Crystal record: In2SSe2 (Cc)

In2SSe2 was built from Ga2SSe2 (Cc) by replacing Ga by In.

The geometry is from PBEsol (VASP, 450 eV cutoff) under symmetry constraints. Single-point runs followed with the hybrid HSE06 (VASP) and the hybrid TPSSh (VASP). Values from the machine-learned potential PET-OMat-S follow a separate relaxation.

Computing times, on virtual CPUs of a shared AMD EPYC server
Method | k-points | One run
PBEsol (VASP) | 4×4×4 | 2.6 min on 1 CPU
TPSSh (VASP) | 3×3×2 | 2.5 min on 12 CPUs
HSE06 (VASP) | 3×3×3 | 8 min on 16 CPUs
PET-OMat-S | n/a | under 1 s on 1 CPU
One run is the wall time to compute the 10-atom cell from scratch, at fixed geometry with those k-points, plus any analysis of its bands, orbitals and charges, which differs between methods. Semilocal runs correct the energies, forces and stresses of HSE06 (VASP) for a coarse k-mesh, and a single run's time leaves them out.

The formation energy's elemental references include the S8 molecule. TPSSh is a global hybrid on the meta-GGA TPSS. The HSE06 k-mesh is coarse, which can put its gap about 0.05 eV off.

The crystal is monoclinic, Cc (No. 9), with a = 12.048 Å, b = 6.975 Å, c = 7.792 Å, β = 121.5°. Its sites are S 4a (0.2101, 0.077, 0.622); In 4a (0.0016, 0.069, 0.006), 4a (0.1568, 0.401, 0.499); Se 4a (0.0058, 0.429, 0.106), 4a (0.3580, 0.377, 0.110). In has 1 S at 2.40 to 2.41 and 3 Se at 2.62 to 2.66 Å.

Band gap (eV): PBEsol gives 0.87, HSE06 gives 1.91, TPSSh gives 1.75
Formation energy (eV/atom): PBEsol gives −0.496, PET-OMat-S gives −0.534
Volume per atom (Å³): PBEsol gives 27.92, PET-OMat-S gives 30.35
Bulk modulus (GPa): PBEsol gives 24, PET-OMat-S gives 18
Harmonic-mean electron mass (m_e): PBEsol gives 0.128, HSE06 gives 0.171
Harmonic-mean hole mass (m_e): PBEsol gives 0.39, HSE06 gives 0.51
Shear modulus (GPa): PBEsol gives 14, PET-OMat-S gives 11
Debye temperature from elasticity (K): PBEsol gives 181, PET-OMat-S gives 166

In PBEsol the gap is direct; the valence edge is mainly S p and Se p; the conduction edge is mainly In s, Se p and Se s. MS-B86bl in the program VASP has no result, as its relaxation didn't settle in 14 steps.

At 0 K, PBEsol finds no imaginary vibration at the zone centre.